Relaxed structures: Mo2S3Se

In a sheet of Mo2S3Se, every Mo atom was replaced by Nb, Sn or Re. Each began in the structure of Mo2S3Se, and the atoms and the in-plane lattice relaxed within its symmetry.

A sheet of Mo2S3Se, relaxed in PBE (CP2K):
6
Lattice="3.2325 0 0 0 5.5941 0 0 0 16.2978" pbc="T T F"
S 2.424 0.467 6.498
S 0.808 3.265 6.532
Mo 2.424 2.317 8.07
Mo 0.808 5.145 8.068
S 2.424 0.467 9.623
Se 0.808 3.266 9.801

A sheet of Sn2S3Se, relaxed in PBE (CP2K):
6
Lattice="3.7761 0 0 0 6.5273 0 0 0 16.3253" pbc="T T F"
S 2.832 1.276 6.606
S 0.944 4.535 6.6
Sn 0.944 0.174 8.088
Sn 2.832 3.455 8.088
S 2.832 5.617 9.563
Se 0.944 2.361 9.731

A sheet of Sn2S3Se, held on the lattice of Mo2S3Se, relaxed in PBE (CP2K):
6
Lattice="3.2323 0 0 0 5.594 0 0 0 16.2978" pbc="T T F"
S 2.424 0.23 5.053
Sn 0.808 0.004 6.803
S 0.808 3.011 7.285
S 2.424 0.221 8.821
Sn 2.424 2.869 9.292
Se 0.808 2.998 11.339
